Relaxed structures: Au2InSn3

One point defect at a time was put into Au2InSn3: Sn-on-In antisite; In-on-Au antisite (next to 1 Au, 1 In and 6 Sn); Au vacancy (next to 2 Au and 6 Sn). The perfect cell has 36 atoms. Its lattice was held, and the atoms relaxed.

Au2InSn3 (P-6m2), relaxed in r2SCAN:
{"group": "P-6m2", "cell": {"a": 4.371, "c": 18.147}, "sites": [["Au", "2g", 0, 0, 0.2648], ["Au", "2g", 0, 0, 0.4222], ["In", "2g", 0, 0, 0.0944], ["Sn", "1c", "1/3", "2/3", 0], ["Sn", "1f", "2/3", "1/3", 0.5], ["Sn", "2h", "1/3", "2/3", 0.3432], ["Sn", "2i", "2/3", "1/3", 0.199]]}

Au2InSn3 (P-6m2), relaxed in PBEsol:
{"group": "P-6m2", "cell": {"a": 4.35, "c": 17.948}, "sites": [["Au", "2g", 0, 0, 0.2649], ["Au", "2g", 0, 0, 0.4222], ["In", "2g", 0, 0, 0.095], ["Sn", "1c", "1/3", "2/3", 0], ["Sn", "1f", "2/3", "1/3", 0.5], ["Sn", "2h", "1/3", "2/3", 0.3438], ["Sn", "2i", "2/3", "1/3", 0.1982]]}

A neutral Sn-on-In antisite in Au2InSn3 (P-6m2), 36-atom cell, relaxed in r2SCAN:
{"group": "P31m", "cell": {"a": 7.571, "c": 18.147}, "sites": [["Au", "1a", 0, 0, 0.2696], ["Au", "1a", 0, 0, 0.4245], ["Au", "1a", 0, 0, 0.5781], ["Au", "1a", 0, 0, 0.7338], ["Au", "2b", "1/3", "2/3", 0.2631], ["Au", "2b", "1/3", "2/3", 0.4216], ["Au", "2b", "1/3", "2/3", 0.5782], ["Au", "2b", "1/3", "2/3", 0.7363], ["In", "1a", 0, 0, 0.9058], ["In", "2b", "1/3", "2/3", 0.0963], ["In", "2b", "1/3", "2/3", 0.9043], ["Sn", "1a", 0, 0, 0.0868], ["Sn", "3c", 0, 0.3257, 0.1986], ["Sn", "3c", 0, 0.3306, 0.8013], ["Sn", "3c", 0, 0.3343, 0.5001], ["Sn", "3c", 0, 0.6572, 0.9999], ["Sn", "3c", 0, 0.6648, 0.3435], ["Sn", "3c", 0, 0.6656, 0.6572]]}

A neutral Sn-on-In antisite in Au2InSn3 (P-6m2), 36-atom cell, relaxed in PBEsol:
{"group": "P31m", "cell": {"a": 7.535, "c": 17.948}, "sites": [["Au", "1a", 0, 0, 0.2669], ["Au", "1a", 0, 0, 0.4234], ["Au", "1a", 0, 0, 0.5784], ["Au", "1a", 0, 0, 0.7351], ["Au", "2b", "1/3", "2/3", 0.2643], ["Au", "2b", "1/3", "2/3", 0.422], ["Au", "2b", "1/3", "2/3", 0.5781], ["Au", "2b", "1/3", "2/3", 0.7356], ["In", "1a", 0, 0, 0.9056], ["In", "2b", "1/3", "2/3", 0.0958], ["In", "2b", "1/3", "2/3", 0.9038], ["Sn", "1a", 0, 0, 0.0915], ["Sn", "3c", 0, 0.3303, 0.198], ["Sn", "3c", 0, 0.332, 0.8022], ["Sn", "3c", 0, 0.3335, 0.5001], ["Sn", "3c", 0, 0.6604, 0.999], ["Sn", "3c", 0, 0.6663, 0.3442], ["Sn", "3c", 0, 0.6664, 0.6564]]}

A neutral In-on-Au antisite (next to 1 Au, 1 In and 6 Sn) in Au2InSn3 (P-6m2), 36-atom cell, relaxed in r2SCAN:
{"group": "P31m", "cell": {"a": 7.571, "c": 18.147}, "sites": [["Au", "1a", 0, 0, 0.2658], ["Au", "1a", 0, 0, 0.423], ["Au", "1a", 0, 0, 0.5819], ["Au", "2b", "1/3", "2/3", 0.2622], ["Au", "2b", "1/3", "2/3", 0.4184], ["Au", "2b", "1/3", "2/3", 0.5724], ["Au", "2b", "1/3", "2/3", 0.7314], ["In", "1a", 0, 0, 0.0967], ["In", "1a", 0, 0, 0.7378], ["In", "1a", 0, 0, 0.9123], ["In", "2b", "1/3", "2/3", 0.0965], ["In", "2b", "1/3", "2/3", 0.9115], ["Sn", "3c", 0, 0.3305, 0.1979], ["Sn", "3c", 0, 0.3305, 0.4974], ["Sn", "3c", 0, 0.3542, 0.8059], ["Sn", "3c", 0, 0.6531, 0.6504], ["Sn", "3c", 0, 0.6663, 0.0057], ["Sn", "3c", 0, 0.6669, 0.3419]]}

A neutral In-on-Au antisite (next to 1 Au, 1 In and 6 Sn) in Au2InSn3 (P-6m2), 36-atom cell, relaxed in PBEsol:
{"group": "P31m", "cell": {"a": 7.535, "c": 17.948}, "sites": [["Au", "1a", 0, 0, 0.2653], ["Au", "1a", 0, 0, 0.4225], ["Au", "1a", 0, 0, 0.5811], ["Au", "2b", "1/3", "2/3", 0.2626], ["Au", "2b", "1/3", "2/3", 0.4188], ["Au", "2b", "1/3", "2/3", 0.5729], ["Au", "2b", "1/3", "2/3", 0.7318], ["In", "1a", 0, 0, 0.097], ["In", "1a", 0, 0, 0.7372], ["In", "1a", 0, 0, 0.9105], ["In", "2b", "1/3", "2/3", 0.0968], ["In", "2b", "1/3", "2/3", 0.9109], ["Sn", "3c", 0, 0.3306, 0.4975], ["Sn", "3c", 0, 0.3312, 0.1972], ["Sn", "3c", 0, 0.3533, 0.8069], ["Sn", "3c", 0, 0.6537, 0.6504], ["Sn", "3c", 0, 0.6669, 0.0052], ["Sn", "3c", 0, 0.667, 0.3423]]}

A neutral Au vacancy (next to 2 Au and 6 Sn) in Au2InSn3 (P-6m2), 36-atom cell, relaxed in r2SCAN:
{"group": "P31m", "cell": {"a": 7.571, "c": 18.147}, "sites": [["Au", "1a", 0, 0, 0.2839], ["Au", "1a", 0, 0, 0.4407], ["Au", "1a", 0, 0, 0.704], ["Au", "2b", "1/3", "2/3", 0.2593], ["Au", "2b", "1/3", "2/3", 0.4207], ["Au", "2b", "1/3", "2/3", 0.5787], ["Au", "2b", "1/3", "2/3", 0.7421], ["In", "1a", 0, 0, 0.0867], ["In", "1a", 0, 0, 0.9121], ["In", "2b", "1/3", "2/3", 0.0973], ["In", "2b", "1/3", "2/3", 0.9012], ["Sn", "3c", 0, 0.3056, 0.7941], ["Sn", "3c", 0, 0.3119, 0.2016], ["Sn", "3c", 0, 0.3319, 0.5013], ["Sn", "3c", 0, 0.6488, 0.9991], ["Sn", "3c", 0, 0.6553, 0.6569], ["Sn", "3c", 0, 0.66, 0.3456]]}

A neutral Au vacancy (next to 2 Au and 6 Sn) in Au2InSn3 (P-6m2), 36-atom cell, relaxed in PBEsol:
{"group": "P31m", "cell": {"a": 7.535, "c": 17.948}, "sites": [["Au", "1a", 0, 0, 0.2796], ["Au", "1a", 0, 0, 0.4375], ["Au", "1a", 0, 0, 0.7047], ["Au", "2b", "1/3", "2/3", 0.2619], ["Au", "2b", "1/3", "2/3", 0.4217], ["Au", "2b", "1/3", "2/3", 0.5785], ["Au", "2b", "1/3", "2/3", 0.7403], ["In", "1a", 0, 0, 0.089], ["In", "1a", 0, 0, 0.9116], ["In", "2b", "1/3", "2/3", 0.098], ["In", "2b", "1/3", "2/3", 0.9001], ["Sn", "3c", 0, 0.306, 0.795], ["Sn", "3c", 0, 0.3171, 0.2009], ["Sn", "3c", 0, 0.328, 0.5026], ["Sn", "3c", 0, 0.6499, 0.9991], ["Sn", "3c", 0, 0.6576, 0.655], ["Sn", "3c", 0, 0.6632, 0.347]]}
